Relaxed structures: HfZrTi2O8

In HfZrTi2O8, every Ti atom was replaced by Si or Nb. Each began in the structure of HfZrTi2O8, and the atoms and the lattice relaxed within its symmetry.

HfZrTi2O8 (P422), unstable to distortion according to a learned potential, relaxed in PBE (VASP):
{"group": "P422", "cell": {"a": 5.11, "c": 4.904}, "sites": [["Hf", "1a", 0, 0, 0], ["O", "8p", 0.1918, 0.3055, 0.2443], ["Ti", "2f", 0, 0.5, 0.5], ["Zr", "1c", 0.5, 0.5, 0]]}

HfZrSi2O8 (P422), relaxed in PBE (VASP):
{"group": "P422", "cell": {"a": 5.105, "c": 4.539}, "sites": [["Hf", "1a", 0, 0, 0], ["O", "8p", 0.1724, 0.3249, 0.2546], ["Si", "2f", 0, 0.5, 0.5], ["Zr", "1c", 0.5, 0.5, 0]]}

HfZrNb2O8 (P422), held on the lattice of HfZrTi2O8, relaxed in PBE (VASP):
{"group": "P422", "cell": {"a": 5.109, "c": 4.904}, "sites": [["Hf", "1a", 0, 0, 0], ["Nb", "2f", 0, 0.5, 0.5], ["O", "8p", 0.2025, 0.2927, 0.239], ["Zr", "1c", 0.5, 0.5, 0]]}
